VTiCoSi2 (I-4m2)

This crystal was derived from ZrTiCoSi2 (I-4m2; itself made from Co2ZrSi2 by substitution) by replacing Zr by V.

Method
We optimised the atoms and lattice with plane-wave PBE in VASP, keeping the symmetry. For comparison we relaxed it with the machine-learned potential PET-OMat-S.

Computing times, on virtual CPUs of a shared server
Method | k-points | One run
PBE (VASP) | 10×10×10 | 4.8 min on 2 CPUs
PET-OMat-S | n/a | under 1 s on 1 CPU
One run is the wall time to compute the 5-atom cell from scratch, at fixed geometry with those k-points, plus any analysis of its bands, orbitals and charges, which differs between methods.

A machine-learned potential finds that this structure, once disturbed, distorts and gains at least 327 meV per atom. The density of states is a broadened average over interpolated bands, and can be 20% or more from the value at the Fermi level itself. Bulk VTiCoSi2 was computed with parallel spins. At its relaxed geometry under PBE, one antiparallel start ends about 30 meV per magnetic atom higher, and no other order was tried.

Properties
Formation energy (eV/atom): PBE gives −0.144, PET-OMat-S gives −0.177
Spin moment per atom (μB): PBE gives 0.44
Volume per atom (Å³): PBE gives 14.21, PET-OMat-S gives 14.13
Density of states at E_F (states/eV per atom): PBE gives 1.08

It has no band gap in PBE, and the states at the Fermi level are mainly V d, Co d and Ti d.

Stability
At 0 K, PET-OMat-S finds it unstable, with imaginary vibration at the zone centre (down to 81i cm⁻¹).

Structure
The crystal is tetragonal (I-4m2). Its primitive cell in extended XYZ format, in Å:
5
Lattice="0 -3.5592 0 -3.5592 0 0 1.7796 -1.7796 -5.608" pbc="T T T"
Si -1.78 -1.78 -1.132
Si 0 -3.559 -4.476
Ti 0 -1.78 -2.804
Co -1.78 -3.559 -2.804
V 0 0 0